Relaxed structures: HfTi2O6

Shear strain was applied to HfTi2O6 between [010] and [100]. The strain is the decrease of the right angle between them, in hundredths of a radian. Indices refer to the conventional cell of the ordered crystal (C2). On the hexagonal axes of the simpler crystal in which Ti and Hf aren't told apart, [010] is of the type <11-20> and [100] is of the type <10-10>. Only the atoms relaxed in the strained cells.

HfTi2O6 (C2), +1.5% shear strain between [010] and [100], relaxed in PBEsol (Quantum ESPRESSO):
9
Lattice="2.8268 -5.1241 0.0008 -2.9038 -5.1671 0.0008 -0.0007 -0.0984 -6.3933" pbc="T T T"
Hf 0.063 -5.245 -6.379
O 1.154 -4.037 -5.311
O -1.058 -6.336 -5.224
Ti 1.365 -2.601 -4.237
O -0.21 -2.298 -3.392
O -0.245 -8.079 -3.008
Ti 1.329 -7.764 -2.165
O -1.026 -4.073 -1.179
O 1.143 -6.347 -1.065

HfTi2O6 (C2), +3% shear strain between [010] and [100], relaxed in PBEsol (Quantum ESPRESSO):
9
Lattice="2.7883 -5.1025 0.0008 -2.9424 -5.1887 0.0008 -0.0015 -0.0984 -6.3933" pbc="T T T"
Hf 0.024 -5.247 -6.364
O 1.121 -4.033 -5.305
O -1.113 -6.344 -5.228
Ti 1.343 -2.588 -4.242
O -0.231 -2.291 -3.396
O -0.301 -8.073 -3.013
Ti 1.272 -7.753 -2.17
O -1.049 -4.084 -1.186
O 1.098 -6.347 -1.055

HfTi2O6 (C2), +4.5% shear strain between [010] and [100], relaxed in PBEsol (Quantum ESPRESSO):
9
Lattice="2.7498 -5.081 0.0008 -2.9809 -5.2102 0.0009 -0.0022 -0.0984 -6.3933" pbc="T T T"
Hf -0.016 -5.248 -6.35
O 1.087 -4.026 -5.301
O -1.168 -6.35 -5.231
Ti 1.322 -2.575 -4.248
O -0.252 -2.284 -3.398
O -0.357 -8.068 -3.02
Ti 1.215 -7.742 -2.175
O -1.071 -4.098 -1.194
O 1.053 -6.348 -1.044
